Relaxed structures: CoPd3Ni2

In CoPd3Ni2, every Ni atom was replaced by Fe or Ge. Each began in the structure of CoPd3Ni2, and the atoms and the lattice relaxed within its symmetry.

CoPd3Ni2 (Amm2), spin-polarized, relaxed in r2SCAN (VASP):
{"group": "Amm2", "cell": {"a": 4.377, "b": 2.67, "c": 13.531}, "sites": [["Co", "2a", 0, 0, 0.8923], ["Ni", "2a", 0, 0, 0.5506], ["Ni", "2b", 0.5, 0, 0.1121], ["Pd", "2a", 0, 0, 0.2161], ["Pd", "2b", 0.5, 0, 0.4523], ["Pd", "2b", 0.5, 0, 0.7765]]}

CoPd3Fe2 (Amm2), spin-polarized, relaxed in PBE (SIESTA):
{"group": "Amm2", "cell": {"a": 4.421, "b": 2.708, "c": 13.781}, "sites": [["Co", "2a", 0, 0, 0.895], ["Fe", "2a", 0, 0, 0.5522], ["Fe", "2b", 0.5, 0, 0.1107], ["Pd", "2a", 0, 0, 0.2176], ["Pd", "2b", 0.5, 0, 0.4484], ["Pd", "2b", 0.5, 0, 0.7761]]}

CoPd3Ge2 (Amm2), spin-polarized, relaxed in r2SCAN (VASP):
{"group": "Amm2", "cell": {"a": 4.764, "b": 2.878, "c": 13.084}, "sites": [["Co", "2a", 0, 0, 0.8836], ["Ge", "2a", 0, 0, 0.5371], ["Ge", "2b", 0.5, 0, 0.1273], ["Pd", "2a", 0, 0, 0.2068], ["Pd", "2b", 0.5, 0, 0.463], ["Pd", "2b", 0.5, 0, 0.7822]]}

CoPd3Ge2 (Amm2), spin-polarized, relaxed in PBE (SIESTA):
{"group": "Amm2", "cell": {"a": 4.743, "b": 2.874, "c": 13.407}, "sites": [["Co", "2a", 0, 0, 0.8858], ["Ge", "2a", 0, 0, 0.5376], ["Ge", "2b", 0.5, 0, 0.1254], ["Pd", "2a", 0, 0, 0.2113], ["Pd", "2b", 0.5, 0, 0.4577], ["Pd", "2b", 0.5, 0, 0.7822]]}
